Relaxed structures: Cu3AgIn

Hydrostatic pressure was applied to Cu3AgIn. The atoms and the lattice relaxed at each pressure.

Cu3AgIn (Cm), relaxed in PBEsol (our DFT code):
{"group": "Cm", "cell": {"a": 8.165, "b": 4.014, "c": 5.719, "beta": 130.35}, "sites": [["Ag", "2a", 0.3039, 0.5, 0.3943], ["Cu", "2a", 0.0892, 0.5, 0.7709], ["Cu", "2a", 0.208, 0, 0.6244], ["Cu", "2a", 0.4012, 0, 0.2038], ["In", "2a", 0.4976, 0.5, 0.0066]]}

Cu3AgIn (Cm), relaxed in vdW-DF3-opt1 (Quantum ESPRESSO):
{"group": "Cm", "cell": {"a": 8.063, "b": 4.065, "c": 5.628, "beta": 128.9}, "sites": [["Ag", "2a", 0.3029, 0.5, 0.3929], ["Cu", "2a", 0.0876, 0.5, 0.7668], ["Cu", "2a", 0.2102, 0, 0.6289], ["Cu", "2a", 0.4008, 0, 0.203], ["In", "2a", 0.4984, 0.5, 0.0084]]}

Cu3AgIn (Cm), relaxed in r2SCAN+D3(BJ)-ATM (our DFT code):
{"group": "Cm", "cell": {"a": 8.035, "b": 4.083, "c": 5.601, "beta": 128.37}, "sites": [["Ag", "2a", 0.3025, 0.5, 0.3922], ["Cu", "2a", 0.0879, 0.5, 0.7675], ["Cu", "2a", 0.2101, 0, 0.6291], ["Cu", "2a", 0.401, 0, 0.2033], ["In", "2a", 0.4984, 0.5, 0.0078]]}

Cu3AgIn (Cm), relaxed in HSE06 (our DFT code):
{"group": "Cm", "cell": {"a": 8.367, "b": 4.059, "c": 5.866, "beta": 130.95}, "sites": [["Ag", "2a", 0.3045, 0.5, 0.3954], ["Cu", "2a", 0.0908, 0.5, 0.7753], ["Cu", "2a", 0.2076, 0, 0.6219], ["Cu", "2a", 0.3998, 0, 0.2011], ["In", "2a", 0.4974, 0.5, 0.0063]]}

Cu3AgIn (Cm), relaxed in LDA (CP2K):
{"group": "Cm", "cell": {"a": 8.007, "b": 4.024, "c": 5.592, "beta": 129.09}, "sites": [["Ag", "2a", 0.303, 0.5, 0.3929], ["Cu", "2a", 0.0878, 0.5, 0.7681], ["Cu", "2a", 0.2095, 0, 0.6273], ["Cu", "2a", 0.4013, 0, 0.2038], ["In", "2a", 0.4983, 0.5, 0.0078]]}

Cu3AgIn (Cm), at 5 GPa, relaxed in r2SCAN (our DFT code):
{"group": "Cm", "cell": {"a": 7.944, "b": 4.053, "c": 5.534, "beta": 128.09}, "sites": [["Ag", "2a", 0.3021, 0.5, 0.392], ["Cu", "2a", 0.088, 0.5, 0.768], ["Cu", "2a", 0.2099, 0, 0.6286], ["Cu", "2a", 0.4013, 0, 0.2036], ["In", "2a", 0.4987, 0.5, 0.0078]]}

Cu3AgIn (Cm), at 5 GPa, relaxed in PBEsol (our DFT code):
{"group": "Cm", "cell": {"a": 8.057, "b": 3.971, "c": 5.639, "beta": 130.18}, "sites": [["Ag", "2a", 0.3035, 0.5, 0.3941], ["Cu", "2a", 0.0897, 0.5, 0.7719], ["Cu", "2a", 0.2079, 0, 0.6238], ["Cu", "2a", 0.4011, 0, 0.2035], ["In", "2a", 0.4978, 0.5, 0.0066]]}

Cu3AgIn (Cm), at 5 GPa, relaxed in vdW-DF3-opt1 (Quantum ESPRESSO):
{"group": "Cm", "cell": {"a": 8.017, "b": 3.998, "c": 5.603, "beta": 129.55}, "sites": [["Ag", "2a", 0.303, 0.5, 0.3935], ["Cu", "2a", 0.0888, 0.5, 0.7696], ["Cu", "2a", 0.2093, 0, 0.6264], ["Cu", "2a", 0.4007, 0, 0.2028], ["In", "2a", 0.4982, 0.5, 0.0077]]}

Cu3AgIn (Cm), at 5 GPa, relaxed in HSE06 (our DFT code) (doubtful: it relaxed to a cell whose proportions differ from the given one's by over 8%):
{"group": "Cm", "cell": {"a": 7.699, "b": 4.22, "c": 5.294, "beta": 123.33}, "sites": [["Ag", "2a", 0.299, 0.5, 0.3898], ["Cu", "2a", 0.0883, 0.5, 0.7683], ["Cu", "2a", 0.2103, 0, 0.6299], ["Cu", "2a", 0.4011, 0, 0.2028], ["In", "2a", 0.0013, 0, 0.0092]]}

Cu3AgIn (Cm), at 5 GPa, relaxed in LDA (CP2K):
{"group": "Cm", "cell": {"a": 7.971, "b": 3.962, "c": 5.574, "beta": 129.72}, "sites": [["Ag", "2a", 0.3032, 0.5, 0.3935], ["Cu", "2a", 0.0888, 0.5, 0.7704], ["Cu", "2a", 0.2087, 0, 0.6253], ["Cu", "2a", 0.4012, 0, 0.2036], ["In", "2a", 0.4981, 0.5, 0.0073]]}

Cu3AgIn (Cm), at 10 GPa, relaxed in r2SCAN (our DFT code):
{"group": "Cm", "cell": {"a": 7.777, "b": 4.039, "c": 5.402, "beta": 126.82}, "sites": [["Ag", "2a", 0.3011, 0.5, 0.3914], ["Cu", "2a", 0.088, 0.5, 0.7678], ["Cu", "2a", 0.2101, 0, 0.6293], ["Cu", "2a", 0.4012, 0, 0.2034], ["In", "2a", 0.4995, 0.5, 0.0082]]}

Cu3AgIn (Cm), at 10 GPa, relaxed in PBEsol (our DFT code):
{"group": "Cm", "cell": {"a": 7.967, "b": 3.935, "c": 5.574, "beta": 130.05}, "sites": [["Ag", "2a", 0.3032, 0.5, 0.3939], ["Cu", "2a", 0.0899, 0.5, 0.7726], ["Cu", "2a", 0.2079, 0, 0.6235], ["Cu", "2a", 0.401, 0, 0.2033], ["In", "2a", 0.498, 0.5, 0.0067]]}

Cu3AgIn (Cm), at 10 GPa, relaxed in vdW-DF3-opt1 (Quantum ESPRESSO):
{"group": "Cm", "cell": {"a": 7.862, "b": 3.986, "c": 5.48, "beta": 128.52}, "sites": [["Ag", "2a", 0.302, 0.5, 0.3923], ["Cu", "2a", 0.0884, 0.5, 0.7689], ["Cu", "2a", 0.2098, 0, 0.6277], ["Cu", "2a", 0.401, 0, 0.203], ["In", "2a", 0.4988, 0.5, 0.0081]]}

Cu3AgIn (Cm), at 10 GPa, relaxed in LDA (CP2K):
{"group": "Cm", "cell": {"a": 7.807, "b": 3.956, "c": 5.44, "beta": 128.46}, "sites": [["Ag", "2a", 0.302, 0.5, 0.3922], ["Cu", "2a", 0.0884, 0.5, 0.7695], ["Cu", "2a", 0.2094, 0, 0.6268], ["Cu", "2a", 0.4013, 0, 0.2036], ["In", "2a", 0.4989, 0.5, 0.0079]]}

Cu3AgIn (Cm), at 20 GPa, relaxed in r2SCAN (our DFT code):
{"group": "Cm", "cell": {"a": 7.602, "b": 3.988, "c": 5.273, "beta": 126.19}, "sites": [["Ag", "2a", 0.3005, 0.5, 0.3909], ["Cu", "2a", 0.0882, 0.5, 0.7683], ["Cu", "2a", 0.2101, 0, 0.6291], ["Cu", "2a", 0.4013, 0, 0.2033], ["In", "2a", 0.4999, 0.5, 0.0084]]}

Cu3AgIn (Cm), at 20 GPa, relaxed in PBEsol (our DFT code):
{"group": "Cm", "cell": {"a": 7.826, "b": 3.874, "c": 5.472, "beta": 129.9}, "sites": [["Ag", "2a", 0.303, 0.5, 0.3938], ["Cu", "2a", 0.0901, 0.5, 0.7734], ["Cu", "2a", 0.208, 0, 0.6231], ["Cu", "2a", 0.4008, 0, 0.2028], ["In", "2a", 0.4981, 0.5, 0.0068]]}

Cu3AgIn (Cm), at 20 GPa, relaxed in vdW-DF3-opt1 (Quantum ESPRESSO):
{"group": "Cm", "cell": {"a": 7.724, "b": 3.921, "c": 5.378, "beta": 128.33}, "sites": [["Ag", "2a", 0.3018, 0.5, 0.3925], ["Cu", "2a", 0.0891, 0.5, 0.7703], ["Cu", "2a", 0.2095, 0, 0.6266], ["Cu", "2a", 0.4006, 0, 0.2023], ["In", "2a", 0.499, 0.5, 0.0082]]}

Cu3AgIn (Cm), at 20 GPa, relaxed in r2SCAN+D3(BJ)-ATM (our DFT code):
{"group": "Cm", "cell": {"a": 7.595, "b": 3.976, "c": 5.269, "beta": 126.33}, "sites": [["Ag", "2a", 0.3005, 0.5, 0.3909], ["Cu", "2a", 0.0884, 0.5, 0.7685], ["Cu", "2a", 0.2101, 0, 0.6291], ["Cu", "2a", 0.4012, 0, 0.2031], ["In", "2a", 0.4999, 0.5, 0.0084]]}

Cu3AgIn (Cm), at 20 GPa, relaxed in HSE06 (our DFT code):
{"group": "Cm", "cell": {"a": 7.447, "b": 4.099, "c": 5.116, "beta": 122.95}, "sites": [["Ag", "2a", 0.2984, 0.5, 0.3897], ["Cu", "2a", 0.0888, 0.5, 0.7688], ["Cu", "2a", 0.21, 0, 0.6294], ["Cu", "2a", 0.4011, 0, 0.2028], ["In", "2a", 0.0017, 0, 0.0093]]}

Cu3AgIn (Cm), at 20 GPa, relaxed in LDA (CP2K):
{"group": "Cm", "cell": {"a": 7.672, "b": 3.9, "c": 5.342, "beta": 128.23}, "sites": [["Ag", "2a", 0.3017, 0.5, 0.3922], ["Cu", "2a", 0.0888, 0.5, 0.7703], ["Cu", "2a", 0.2093, 0, 0.6263], ["Cu", "2a", 0.4011, 0, 0.2031], ["In", "2a", 0.4991, 0.5, 0.0081]]}
